Relaxed structures: SrPbTi2O6

In SrPbTi2O6, every Sr atom was replaced by Ca or Ba. Each began in the structure of SrPbTi2O6, and the atoms and the lattice relaxed within its symmetry.

CaPbTi2O6 (Pmm2), relaxed in PBE (VASP):
{"group": "Pmm2", "cell": {"a": 3.75, "b": 7.623, "c": 4.748}, "sites": [["Ca", "1a", 0, 0, 0.8413], ["O", "1c", 0.5, 0, 0.5286], ["O", "1d", 0.5, 0.5, 0.5039], ["O", "2g", 0, 0.247, 0.5217], ["O", "2h", 0.5, 0.2147, 0.0341], ["Pb", "1b", 0, 0.5, 0.8308], ["Ti", "2h", 0.5, 0.24, 0.4018]]}

CaPbTi2O6 (Pmm2), held on the lattice of SrPbTi2O6, relaxed in PBE (VASP):
{"group": "Pmm2", "cell": {"a": 3.821, "b": 7.679, "c": 4.721}, "sites": [["Ca", "1a", 0, 0, 0.8383], ["O", "1c", 0.5, 0, 0.531], ["O", "1d", 0.5, 0.5, 0.5058], ["O", "2g", 0, 0.2465, 0.5184], ["O", "2h", 0.5, 0.2153, 0.036], ["Pb", "1b", 0, 0.5, 0.8265], ["Ti", "2h", 0.5, 0.2398, 0.4046]]}
